Crystal record: Hf3ZrNb2N6 (P-6m2)

The starting structure is that of HfN (P6_3/mmc), with 1/6 of the Hf replaced by Zr and 1/3 of the Hf replaced by Nb in one ordered arrangement.

How was it computed?
We optimised the atoms and lattice with plane-wave r2SCAN in our DFT code, keeping the symmetry. For comparison we relaxed it with PBEsol (our DFT code).

Computing times, on virtual CPUs of a shared AMD EPYC server
Method | k-points | One run
r2SCAN (our DFT code) | 12×12×2 | 97 s on 1 CPU
PBEsol (our DFT code) | 12×12×2 | 52 s on 1 CPU
MS-PBEl (VASP) | 12×12×2 | not given
SCAN (GPAW) | 12×12×2 | not given
HSE06 (our DFT code) | 11×11×2 | 56 s on 6 CPUs
PBEsol+DMFT (w2dynamics) | 14×14×2 | not given
One run is the wall time to compute the 12-atom cell from scratch, at fixed geometry with those k-points, plus any analysis of its bands, orbitals and charges, which differs between methods. DMFT's k-points and times are for primitive cells, which can have fewer atoms, and one run covers its bands and all the iterations of its loop.

The resistivity is only the part that phonons cause in a perfect, ordered crystal, by the Boltzmann equation with harmonic phonons and no thermal expansion. In tests, half of 74 compounds measured 1.1 to 2 times r2SCAN's value, or 1.2 to 2.1 times PBEsol's, in part from their defects. A quarter measured more, carbides often several times as much, and a few about a third less than was computed. Spin-orbit coupling is left out, and can matter with Hf: in tests with Ta, W, Re, Ir and Pt, leaving it out put the resistivity 4 to 36% low. The mean over directions is the inverse of the mean conductivity, and is near a polycrystal's value.

Where are the atoms?
The crystal is hexagonal (P-6m2). Its primitive cell in POSCAR format:
Hf3ZrNb2N6
1.0
3.0844 0 0
-1.5422 2.6712 0
0 0 16.5164
N Zr Nb Hf
6 1 2 3
Direct
0 0 0.9175
0 0 0.0825
0 0 0.2507
0 0 0.4122
0 0 0.5878
0 0 0.7493
0.6667 0.3333 0.5
0.3333 0.6667 0.3324
0.3333 0.6667 0.6676
0.6667 0.3333 0.1648
0.3333 0.6667 0
0.6667 0.3333 0.8352

What does the calculation predict?
Method | Formation energy (eV/atom) | Volume per atom (Å³) | Resistivity from phonons at 300 K (mean over directions), in μΩ cm | Bulk modulus (GPa)
r2SCAN | −1.654 | 11.34 | 57 | n/a
PBEsol | −1.653 | 11.12 | 38 | 294

It has no band gap in r2SCAN, and the states at the Fermi level are mainly Hf d and Zr d. It has none in HSE06 either. Dynamical mean-field theory (PBEsol+DMFT in w2dynamics; U = 3.1 eV and J = 0.48 eV on Nb d; a static U of 6 eV on N p) describes the paramagnet at 600 K. Such results depend on U and J, and some true Mott insulators stay metals. The paramagnet is a Fermi liquid. It has a mass enhancement of 1.0 and no large unscreened d moment.

What is known of its stability?
At 0 K, r2SCAN finds no imaginary vibration in a supercell of 600 atoms.